Crystal record: BaAs2O4 (R-3m)

BaAs2O4 was modelled from BaBi2O4 (R-3m) by replacing Bi by As.

HSE06+D3: hybrid DFT (VASP), gave the structure
r2SCAN+D3(BJ): meta-GGA DFT (our DFT code), relaxed for itself
SevenNet-0+D3(BJ): machine-learned potential, relaxed for itself

Computing times, on virtual CPUs of a shared AMD EPYC server
Method | k-points | One run
HSE06+D3 (VASP) | 3×3×3 | not given
r2SCAN+D3(BJ) (our DFT code) | 9×9×9 | 52 s on 1 CPU
rMGGAC (VASP) | 9×9×9 | not given
r2SCAN+D4 (VASP) | 9×9×9 | not given
G0W0@r2SCAN (VASP) | 6×6×6 | not given
evGW0@r2SCAN (VASP) | 3×3×3 | not given
G0W0+BSE (VASP) | 8×8×8 | not given
SevenNet-0+D3(BJ) | n/a | under 1 s on 1 CPU
One run is the wall time to compute the 7-atom cell from scratch, at fixed geometry with those k-points, plus any analysis of its bands, orbitals and charges, which differs between methods. Semilocal runs correct the energies, forces and stresses of HSE06+D3 (VASP) for a coarse k-mesh, and a single run's time leaves them out. The time of a method with +BSE in its name includes its semilocal bands and screening, but not the run whose gap it borrows.

A machine-learned potential finds that this structure, once disturbed, distorts and gains at least 253 meV per atom. HSE06+D3 (VASP): In tests on layered crystals, this functional mostly had a layer's own lattice within 1%, but put the layers 2 to 3% too far apart. The HSE06+D3 k-mesh is coarse, which can put its gap about 0.1 eV off.

The crystal is trigonal (R-3m). Its primitive cell in fractional coordinates:
a, b, c = 3.742, 3.742, 10.038 Å; α, β, γ = 90°, 100.74°, 120°
O 0.2146 0.1073 0.3218
O 0.7854 0.8927 0.6782
O 0.5701 0.2851 0.8552
O 0.4299 0.7149 0.1448
Ba 0 0 0
As 0.4528 0.2264 0.6792
As 0.5472 0.7736 0.3208

Ba has 6 O at 2.59 Å; As has 4 O at 1.73 to 2.16 Å.

At 0 K, HSE06+D3 finds it unstable, with imaginary vibration at the zone centre (down to 142i cm⁻¹).

Property | HSE06+D3 | r2SCAN+D3(BJ) | SevenNet-0+D3(BJ)
Band gap (eV) | 3.32 | 2.59 | n/a
Formation energy (eV/atom) | n/a | −1.559 | −1.574
Volume per atom (Å³) | 16.98 | 16.86 | 17.37
Harmonic-mean electron mass (m_e) | n/a | 1.632 | n/a
Harmonic-mean hole mass (m_e) | n/a | 0.95 | n/a
Highest TO phonon at Γ (cm⁻¹) | 866 | 843 | 759

In HSE06+D3 the gap is indirect; the valence edge is mainly O p. The self-consistent evGW0@r2SCAN in the program VASP gives a band gap of 3.36 eV. Excitons were added by the Bethe-Salpeter equation (G0W0+BSE, in VASP), on r2SCAN bands moved rigidly to the gap of G0W0@r2SCAN. In tests, such excitons' binding energies lay 10 to 90% above those of published calculations. The ions are held still. In a polar crystal their screening weakens the real binding, at times severalfold if it is well under 1 eV. The equation's k-mesh and limited bands can put its refractive index 5% off, or 10% near the absorption edge. Too narrow a borrowed gap puts the excitons too low by as much, and an index too high. In G0W0+BSE, the lowest direct exciton's binding energy is 0.66 eV, the lowest bright exciton's energy is 3.10 eV and the mean refractive index at 589 nm is 2.68. The binding energy counts from the smallest direct gap, and that exciton is bright.